Crystal record: Cs2MnCl5Br (I4mm)

The starting structure is a calculated one from the Alexandria database (agm005167818).

Our DFT code relaxed the cell in HSE06, with our DFT code's soft PAW datasets, plane waves to 420 eV, Gaussian smearing of 0.02 eV, and energies, forces and stresses corrected to twice the k-points along each axis by r2SCAN's change. That geometry also served for optB88-vdW+U+SOC (VASP; U = 4.5 eV on Mn d). A copy was also relaxed with r2SCAN (our DFT code).

Computing times, on virtual CPUs of a shared AMD EPYC server
Method | k-points | One run
HSE06 (our DFT code) | 3×3×3 | 83 s on 2 CPUs
r2SCAN (our DFT code) | 5×5×5 | 1.7 min on 1 CPU
optB88-vdW+U+SOC (VASP) | 5×5×5 | not given
r2SCAN+rVV10 (our DFT code) | 5×5×5 | 49 s on 1 CPU
SCAN+rVV10 (VASP) | 5×5×5 | not given
r2SCAN0 (our DFT code) | 3×3×3 | 1.7 min on 2 CPUs
PBEsol+DMFT (w2dynamics) | 6×6×6 | not given
One run is the wall time to compute the 9-atom cell from scratch, at fixed geometry with those k-points, plus any analysis of its bands, orbitals and charges, which differs between methods. Semilocal runs correct the energies, forces and stresses of HSE06 (our DFT code) and r2SCAN0 (our DFT code) for a coarse k-mesh, and a single run's time leaves them out. DMFT's k-points and times are for primitive cells, which can have fewer atoms, and one run covers its bands and all the iterations of its loop.

The formation energy's elemental references include the Br2 molecule and antiferromagnetic fcc Mn. Bulk Cs2MnCl5Br was computed with parallel spins. At its relaxed geometry under PBEsol, the lower of two antiparallel starts ends within 15 meV per magnetic atom, so the true order is left open.

Band gap (eV): HSE06 gives 1.84, r2SCAN gives 1.14, optB88-vdW+U+SOC gives 0.48
Formation energy (eV/atom): HSE06 gives −1.525, r2SCAN gives −1.745
Spin moment per atom (μB): HSE06 gives 0.33, r2SCAN gives 0.33, optB88-vdW+U+SOC gives 0.33
Volume per atom (Å³): HSE06 gives 32.52, r2SCAN gives 30.94

r2SCAN0 typically makes a semiconductor's gap 0.7 eV too wide. The hybrid r2SCAN0 in our DFT code disagrees on the band gap, giving 2.49 eV. Dynamical mean-field theory (PBEsol+DMFT in w2dynamics; U = 6.8 eV and J = 0.76 eV on Mn d; a static U of 3 eV on Br p and 4 eV on Cl p) describes the paramagnet at 600 K. Such results depend on U and J, and a gap is typically 0.6 eV off. The paramagnet is an insulator, whose states are 5% Mn d just below the gap and 44% just above. It has a gap of about 1.5 eV and unscreened d moments of up to 3.3 μB.

At 0 K, HSE06 finds no imaginary vibration at the zone centre.

The crystal is tetragonal (I4mm). Its primitive cell in extended XYZ format, in Å:
9
Lattice="-3.7516 3.7516 5.1987 3.7516 -3.7516 5.1987 3.7516 3.7516 -5.1987" pbc="T T T"
Cl 0 0 10.108
Cl -1.614 1.614 7.795
Cl 1.614 1.614 7.795
Cl 1.614 -1.614 7.795
Cl 2.138 2.138 2.596
Mn 0 0 7.817
Br 0 0 5.351
Cs 3.752 0 5.195
Cs 0 3.752 5.195